Relaxed structures: GeSi2N4

In GeSi2N4, one Si atom in 8 (6-fold site) was replaced by Al, In or Ce. All runs used one cell of 28 atoms, in which the atoms and the lattice relaxed.

GeSi2N4 (R3m), relaxed in LDA (VASP):
{"group": "R3m", "cell": {"a": 5.551, "c": 13.669}, "sites": [["Ge", "3a", 0, 0, 0.375], ["Ge", "3a", 0, 0, 0.9989], ["N", "3a", 0, 0, 0.1353], ["N", "3a", 0, 0, 0.6187], ["N", "9b", 0.0141, 0.5071, 0.1308], ["N", "9b", 0.179, 0.3579, 0.9511], ["Si", "3a", 0, 0, 0.7514], ["Si", "9b", 0.0004, 0.5002, 0.875]]}

Al substituting for Si (6-fold site) in GeSi2N4 (R3m), 1 in 8, relaxed in LDA (VASP):
28
Lattice="-2.7628 4.8226 -0.0124 2.7951 4.8412 0 -2.7937 1.613 -9.1588" pbc="T T T"
Ge -2.769 4.826 -8.591
Si -2.751 8.043 -8.001
N -1.442 4.06 -7.361
N -2.774 6.369 -7.358
N -1.312 8.9 -7.358
N 0.008 6.45 -7.293
Si -2.783 3.219 -6.301
Si -4.164 5.632 -6.307
Si -1.384 5.641 -6.301
N -1.5 2.356 -5.262
N -2.776 4.83 -5.256
N 0.005 4.963 -5.262
N -1.283 7.196 -5.261
Ge -0.019 3.239 -4.596
Ge 0 6.455 -4.009
Si -2.754 4.818 -3.44
N -0.048 3.255 -2.751
N -1.311 5.624 -2.828
N 1.344 5.679 -2.785
N 0.064 8.005 -2.828
Si -1.383 2.413 -1.725
Si 0.013 4.833 -1.725
Al -1.364 7.242 -1.731
N -1.275 3.964 -0.68
N -0.041 1.717 -0.638
N 1.288 4.019 -0.638
N 0.07 6.415 -0.63
Ge 2.781 4.849 -0.001

In substituting for Si (6-fold site) in GeSi2N4 (R3m), 1 in 8, spin-polarized, relaxed in LDA (VASP):
28
Lattice="-2.8262 4.8834 0.01 2.8161 4.8776 0 -2.8064 1.6202 -9.2348" pbc="T T T"
Ge -0.021 6.516 -9.203
Ge -2.857 4.901 -8.622
Si -2.801 8.121 -8.014
N -1.465 4.097 -7.424
N -2.83 6.433 -7.383
N -1.354 8.99 -7.383
N 0.002 6.502 -7.337
Si -2.812 3.248 -6.345
Si -4.227 5.692 -6.339
Si -1.402 5.689 -6.345
N -1.501 2.363 -5.321
N -2.813 4.876 -5.301
N 0.019 4.996 -5.321
N -1.297 7.252 -5.285
Ge -2.831 8.138 -4.661
Ge 0.044 6.478 -4.067
Si -2.78 4.857 -3.49
N -1.281 5.587 -2.925
N 0.153 8.071 -2.925
N -0.129 3.326 -2.805
N 1.384 5.704 -2.806
Si -1.408 2.444 -1.731
Si -0.005 4.875 -1.731
In -1.405 7.315 -1.724
N -1.345 4.028 -0.675
N -0.166 1.746 -0.553
N 1.221 4.148 -0.553
N 0.12 6.434 -0.582

Ce substituting for Si (6-fold site) in GeSi2N4 (R3m), 1 in 8, relaxed in LDA (VASP):
28
Lattice="-2.882 4.9373 0.0186 2.8348 4.91 0 -2.8357 1.6372 -9.3054" pbc="T T T"
Ge -0.067 6.586 -9.25
Ge -2.937 4.969 -8.667
Si -2.85 8.192 -8.038
N -1.502 4.141 -7.47
N -2.894 6.493 -7.414
N -0.017 6.556 -7.385
N -1.4 9.08 -7.414
Si -2.853 3.286 -6.392
Si -1.437 5.738 -6.392
Si -4.296 5.754 -6.379
N -1.519 2.381 -5.372
N -2.867 4.928 -5.351
N 0.014 5.035 -5.372
N -1.328 7.313 -5.33
Ge -2.896 8.219 -4.695
Ge 0.042 6.522 -4.122
Si -2.798 4.889 -3.558
N -1.301 5.589 -3.018
N 0.178 8.153 -3.018
N -0.137 3.353 -2.841
N 1.376 5.752 -2.82
Si -1.405 2.474 -1.758
Si -0.01 4.89 -1.758
Ce -1.396 7.353 -1.702
N -1.39 4.076 -0.69
N -0.232 1.771 -0.51
N 1.185 4.226 -0.51
N 0.117 6.479 -0.491
